Tetragonal MgCo4Sn6 from first principles

The starting structure is a calculated one from the Open Quantum Materials Database.

How was it computed?
Structure relaxed by r2SCAN in the program VASP. Also run on that structure: N12 (VASP). Relaxed separately: PBEsol (GPAW) and the machine-learned potential SevenNet-l3i5.

Computing times, on virtual CPUs of a shared Intel Xeon server
Method | k-points | One run
r2SCAN (VASP) | 7×7×7 | not given
r2SCAN (GPAW) | 7×7×7 | 4.9 min on 8 CPUs
PBEsol (GPAW) | 7×7×7 | 2.2 min on 6 CPUs
N12 (VASP) | 7×7×7 | not given
r2SCAN (VASP, second run) | 7×7×7 | not given
SevenNet-l3i5 | n/a | under 1 s on 1 CPU
One run is the wall time to compute the 11-atom cell from scratch, at fixed geometry with those k-points, plus any analysis of its bands, orbitals and charges, which differs between methods.

The properties listed below are for a state with no moment on Co. N12 is a nonseparable gradient functional of the Minnesota family, fitted to molecules and solids. The density of states is a broadened average over interpolated bands, and can be 20% or more from the value at the Fermi level itself.

Where are the atoms?
The crystal is tetragonal (I-42m). Its primitive cell in extended XYZ format, in Å:
11
Lattice="-3.2912 3.2912 4.6721 3.2912 -3.2912 4.6721 3.2912 3.2912 -4.6721" pbc="T T T"
Mg 0 0 0
Co 1.154 -1.154 3.989
Co 2.138 2.138 0.683
Co -1.154 1.154 3.989
Co 1.154 1.154 5.355
Sn 3.291 0 0
Sn 0 3.291 0
Sn 1.099 -1.099 6.653
Sn 2.193 2.193 -1.981
Sn -1.099 1.099 6.653
Sn 1.099 1.099 2.691

What is known of its stability?
At 0 K, SevenNet-l3i5 finds no imaginary vibration at the zone centre.

What does the calculation predict?
Method | Formation energy (eV/atom) | Volume per atom (Å³) | Bulk modulus (GPa) | Density of states within 0.4 eV of E_F (states/eV per atom)
r2SCAN | −0.007 | 18.40 | n/a | 0.41
PBEsol | −0.201 | 18.11 | n/a | 0.45
SevenNet-l3i5 | −0.145 | 18.82 | 87 | n/a
N12 | n/a | n/a | n/a | 0.45

It has no band gap in r2SCAN, and the states at the Fermi level are mainly Co d.